Computed properties of Al2Cl3F3 (Fmmm)

Al2Cl3F3 was derived from AlF3 (P321) by replacing 50% of the F by Cl in an ordered pattern.

How was it computed?
Structure relaxed by r2SCAN in the program VASP. Also run on that structure: the hybrid HSE06@PBE (GPAW). Relaxed separately: PBEsol (VASP).

Computing times, on virtual CPUs of a shared server
Method | k-points | One run
r2SCAN (VASP) | 6×6×6 | not given
r2SCAN (GPAW) | 6×6×6 | 5.2 min on 8 CPUs
PBEsol (VASP) | 6×6×6 | not given
TPSS (Quantum ESPRESSO) | 6×6×6 | not given
HSE06@PBE (GPAW) | 4×4×4 | 4.5 min on 4 CPUs
One run is the wall time to compute the 8-atom cell from scratch, at fixed geometry with those k-points, plus any analysis of its bands, orbitals and charges, which differs between methods.

The cell's proportions changed by 29% as it relaxed. A machine-learned potential finds that this structure, once disturbed, distorts and gains at least 45 meV per atom.

Where are the atoms?
The crystal is orthorhombic (Fmmm). Its primitive cell in POSCAR format:
Al2Cl3F3
1.0
2.9147 4.6019 0.3155
3.3009 -4.8253 -0.6309
-2.9144 1.2366 -4.444
Cl F Al
3 3 2
Direct
0.75 0.5 0.75
0.25 0.5 0.25
0.25 0 0.75
0.75 0 0.25
0.25 0 0.25
0.75 0 0.75
0.9758 0 0.0242
0.5242 0 0.4758

Al has 3 Cl at 2.26 to 2.34 and 3 F at 1.80 to 1.86 Å.

What does the calculation predict?
Band gap (eV): r2SCAN gives 3.14, HSE06@PBE gives 3.78, PBEsol gives 2.19
Formation energy (eV/atom): r2SCAN gives −2.595, PBEsol gives −2.358
Volume per atom (Å³): r2SCAN gives 17.20, PBEsol gives 17.27
Harmonic-mean electron mass (m_e): r2SCAN gives 0.397, PBEsol gives 0.367

In r2SCAN the gap is direct in this ordered cell; the valence edge is mainly Cl p; the conduction edge is mainly Al s.

What is known of its stability?
At 0 K, the machine-learned potential SevenNet-l3i5 finds it unstable, with imaginary vibration at the zone centre (down to 115i cm⁻¹).